Relaxed structures: Ru2Si

The amount of Pb in Ru2Si was varied, by putting it in place of one Ru atom (site 1 of 2) in cells of 24 and 12 atoms. In each cell the atoms and the lattice relaxed.

Ru2Si (Pnma), relaxed in revTPSS (VASP):
{"group": "Pnma", "cell": {"a": 5.226, "b": 4.001, "c": 7.388}, "sites": [["Ru", "4c", 0.0163, 0.25, 0.7859], ["Ru", "4c", 0.1684, 0.25, 0.4351], ["Si", "4c", 0.1975, 0.25, 0.0983]]}

Pb substituting for Ru (site 1 of 2) in Ru2Si (Pnma), 6.25% Pb, relaxed in r2SCAN (our DFT code):
24
Lattice="-5.3241 4.0753 -0.166 5.3241 4.0753 0.166 -0.2366 4.0753 -7.4243" pbc="T T T"
Ru -2.005 9.169 -7.051
Si 0.752 9.169 -6.795
Si 0.918 5.094 -6.692
Ru 3.222 9.169 -6.631
Ru -0.266 7.128 -5.829
Ru -0.266 11.211 -5.829
Ru -2.94 7.272 -5.289
Ru 2.384 6.991 -5.123
Si -1.458 9.169 -4.753
Si -1.742 5.094 -4.481
Ru 0.893 9.169 -4.32
Ru 0.621 5.094 -4.231
Ru -1.098 3.028 -3.203
Ru -1.098 7.16 -3.203
Si 1.27 2.908 -2.942
Si 1.27 7.28 -2.942
Ru -2.641 5.094 -2.255
Pb 2.761 5.094 -1.984
Ru 0.05 5.094 -1.657
Ru 0.092 1.019 -1.507
Ru -3.485 3.076 -0.647
Si -0.956 3.067 -0.622
Si -0.956 7.121 -0.622
Ru 1.839 3.037 -0.481

Pb substituting for Ru (site 1 of 2) in Ru2Si (Pnma), 6.25% Pb, relaxed in PBEsol (our DFT code):
24
Lattice="-5.2999 4.0402 -0.1285 5.2999 4.0402 0.1285 -0.1826 4.0402 -7.4414" pbc="T T T"
Ru -1.959 9.091 -7.061
Si 0.856 9.091 -6.766
Si 0.923 5.05 -6.69
Ru 3.347 9.091 -6.728
Ru -0.219 7.084 -5.835
Ru -0.219 11.097 -5.835
Ru -2.893 7.156 -5.319
Ru 2.407 6.985 -5.191
Si -1.505 9.091 -4.744
Si -1.723 5.05 -4.496
Ru 0.833 9.091 -4.266
Ru 0.669 5.05 -4.227
Ru -1.062 3.018 -3.235
Ru -1.062 7.083 -3.235
Si 1.313 2.901 -2.968
Si 1.313 7.2 -2.968
Ru -2.617 5.05 -2.226
Pb 2.766 5.05 -1.994
Ru 0.058 5.05 -1.646
Ru 0.106 1.01 -1.541
Ru -3.486 3.053 -0.59
Si -0.926 3.052 -0.637
Si -0.926 7.049 -0.637
Ru 1.814 3.007 -0.461

Pb substituting for Ru (site 1 of 2) in Ru2Si (Pnma), 6.25% Pb, relaxed in HSE06 (our DFT code):
24
Lattice="-5.2704 4.0794 -0.1799 5.2704 4.0794 0.1799 -0.2552 4.0794 -7.3705" pbc="T T T"
Ru -2.002 9.179 -6.991
Si 0.712 9.179 -6.755
Si 0.884 5.099 -6.647
Ru 3.164 9.179 -6.554
Ru -0.278 7.138 -5.772
Ru -0.278 11.219 -5.772
Ru -2.916 7.275 -5.274
Ru 2.354 7.003 -5.094
Si -1.469 9.179 -4.712
Si -1.751 5.099 -4.431
Ru 0.877 9.179 -4.291
Ru 0.582 5.099 -4.211
Ru -1.114 3.019 -3.159
Ru -1.114 7.179 -3.159
Si 1.257 2.921 -2.954
Si 1.257 7.277 -2.954
Ru -2.621 5.099 -2.237
Pb 2.721 5.099 -1.946
Ru 0.057 5.099 -1.643
Ru 0.087 1.02 -1.513
Ru -3.444 3.08 -0.678
Si -0.927 3.075 -0.601
Si -0.927 7.124 -0.601
Ru 1.827 3.039 -0.498

Pb substituting for Ru (site 1 of 2) in Ru2Si (Pnma), 12.5% Pb, relaxed in r2SCAN (our DFT code):
12
Lattice="0 -3.873 0 -5.4947 0 -0.3174 -0.4492 0 -8.0854" pbc="T T T"
Ru -2.117 -2.905 -7.691
Si -4.474 -2.905 -7.247
Ru -0.49 -0.968 -6.29
Ru -3.297 -0.968 -5.9
Si -1.928 -2.905 -5.267
Ru -5.143 -2.905 -4.959
Si -4.534 -0.968 -3.736
Ru -1.44 -0.968 -3.741
Ru -5.349 -2.905 -2.264
Pb -2.625 -2.905 -2.245
Ru -3.672 -0.968 -0.555
Si -0.595 -0.968 -0.522

Pb substituting for Ru (site 1 of 2) in Ru2Si (Pnma), 12.5% Pb, relaxed in PBEsol (our DFT code):
12
Lattice="0 -3.8989 0 -5.4258 0 -0.2864 -0.4053 0 -7.9579" pbc="T T T"
Ru -2.07 -2.924 -7.548
Si -4.467 -2.924 -7.181
Ru -0.453 -0.975 -6.188
Ru -3.215 -0.975 -5.798
Si -1.895 -2.924 -5.146
Ru -5.024 -2.924 -4.847
Si -4.404 -0.975 -3.626
Ru -1.367 -0.975 -3.642
Ru -5.263 -2.924 -2.17
Pb -2.569 -2.924 -2.212
Ru -3.623 -0.975 -0.562
Si -0.637 -0.975 -0.547

Pb substituting for Ru (site 1 of 2) in Ru2Si (Pnma), 12.5% Pb, relaxed in revTPSS (VASP):
12
Lattice="0 -3.9516 0 -5.3846 0 -0.2661 -0.3798 0 -7.8238" pbc="T T T"
Ru -2.05 -2.964 -7.393
Si -4.494 -2.964 -7.13
Ru -0.421 -0.988 -6.085
Ru -3.153 -0.988 -5.697
Si -1.86 -2.964 -5.024
Ru -4.933 -2.964 -4.739
Si -4.327 -0.988 -3.525
Ru -1.327 -0.988 -3.524
Pb -2.54 -2.964 -2.184
Ru -5.216 -2.964 -2.067
Ru -3.574 -0.988 -0.599
Si -0.691 -0.988 -0.572

Pb substituting for Ru (site 1 of 2) in Ru2Si (Pnma), 12.5% Pb, relaxed in HSE06 (our DFT code):
12
Lattice="0 -3.8856 0 -5.4343 0 -0.3121 -0.4436 0 -7.9615" pbc="T T T"
Ru -2.1 -2.914 -7.547
Si -4.461 -2.914 -7.18
Ru -0.472 -0.971 -6.191
Ru -3.245 -0.971 -5.825
Si -1.91 -2.914 -5.156
Ru -5.068 -2.914 -4.877
Si -4.477 -0.971 -3.686
Ru -1.42 -0.971 -3.645
Ru -5.295 -2.914 -2.199
Pb -2.599 -2.914 -2.221
Ru -3.608 -0.971 -0.593
Si -0.612 -0.971 -0.521
